Relaxed structures: HfS2

The crystal structure of HfS2 was changed from P42/nmc to pyrite, P21/c or I41/amd. The composition was held, and the atoms and the lattice relaxed within each structure's symmetry.

HfS2 (P21/c), relaxed in PBE (VASP):
{"group": "P2_1/c", "cell": {"a": 6.119, "b": 6.351, "c": 6.372, "beta": 99.59}, "sites": [["Hf", "4e", 0.2876, 0.059, 0.2017], ["S", "4e", 0.078, 0.1434, 0.8258], ["S", "4e", 0.4289, 0.7328, 0.9915]]}
